ZrPdNiSn (F-43m)

The starting structure is a calculated one from the Alexandria database (agm001333724).

How was it computed?
Our DFT code relaxed the cell in r2SCAN, with our DFT code's soft PAW datasets, plane waves to 500 eV, Gaussian smearing of 0.1 eV. A copy was also relaxed with the hybrid HSE06 (our DFT code) and PBEsol (our DFT code).

Computing times, on virtual CPUs of a shared AMD EPYC server
Method | k-points | One run
r2SCAN (our DFT code) | 11×11×11 | 33 s on 1 CPU
r2SCAN (VASP) | 11×11×11 | not given
PBEsol (our DFT code) | 11×11×11 | 20 s on 1 CPU
mBEEF (VASP) | 11×11×11 | not given
r2SCAN+rVV10 (our DFT code) | 11×11×11 | 46 s on 2 CPUs
HSE06 (our DFT code) | 9×9×9 | 49 s on 6 CPUs
HSEsol (our DFT code) | 9×9×9 | 41 s on 6 CPUs
RPA@r2SCAN (VASP) | n/a | not given
PBEsol+DMFT (w2dynamics) | 16×16×16 | not given
One run is the wall time to compute the 4-atom cell from scratch, at fixed geometry with those k-points, plus any analysis of its bands, orbitals and charges, which differs between methods. The RPA's time for a cell covers about twenty starts of its program, on the primitive cell and several k-meshes, which count as one run. DMFT's k-points and times are for primitive cells, which can have fewer atoms, and one run covers its bands and all the iterations of its loop.

The properties listed below are for a state with no moment on Ni. HSE06 tends to make a metal's bands too wide and its moments too large, so a GGA is often nearer to measurement. The density of states is a broadened average over interpolated bands, and can be 20% or more from the value at the Fermi level itself.

Where are the atoms?
The crystal is cubic (F-43m). Its primitive cell in POSCAR format:
ZrPdNiSn
1.0
0 3.2228 3.2228
3.2228 0 3.2228
3.2228 3.2228 0
Ni Zr Pd Sn
1 1 1 1
Direct
0.75 0.75 0.75
0 0 0
0.25 0.25 0.25
0.5 0.5 0.5

What does the calculation predict?
Property | Method and value
Formation energy (eV/atom) | r2SCAN gives −0.593, HSE06 gives −0.735, PBEsol gives −0.632
Volume per atom (Å³) | r2SCAN gives 16.74, HSE06 gives 16.65, PBEsol gives 16.42
Bulk modulus (GPa) | HSE06 gives 158, PBEsol gives 162
Density of states at E_F (states/eV per atom) | r2SCAN gives 0.48, HSE06 gives 0.33, PBEsol gives 0.52
Shear modulus (GPa) | HSE06 gives 40, PBEsol gives 31
Highest phonon at Γ (cm⁻¹) | HSE06 gives 178, PBEsol gives 175

It has no band gap in r2SCAN, and the states at the Fermi level are mainly Zr d and Ni d. It has none in HSE06 or HSEsol either. Dynamical mean-field theory (PBEsol+DMFT in w2dynamics; U = 8.5 eV and J = 0.93 eV on Ni d) describes the paramagnet at 600 K. Such results depend on U and J. The paramagnet is a Fermi liquid. It has a mass enhancement of 1.2 and no large unscreened d moment.

What is known of its stability?
At 0 K, PBEsol finds no imaginary vibration at the zone centre, though the machine-learned potential SevenNet-0 finds it unstable against strain. The RPA's numerical error is about 5 meV per atom in a crystal with a clear gap and 15 in one without, or at times three times that, so it doesn't resolve smaller differences. Its formation energies count from magnetic elements whose own energies can be 0.1 to 0.2 eV per atom off. In RPA@r2SCAN (VASP), at the r2SCAN geometry, this crystal's formation energy from the elements is −0.652 eV/atom.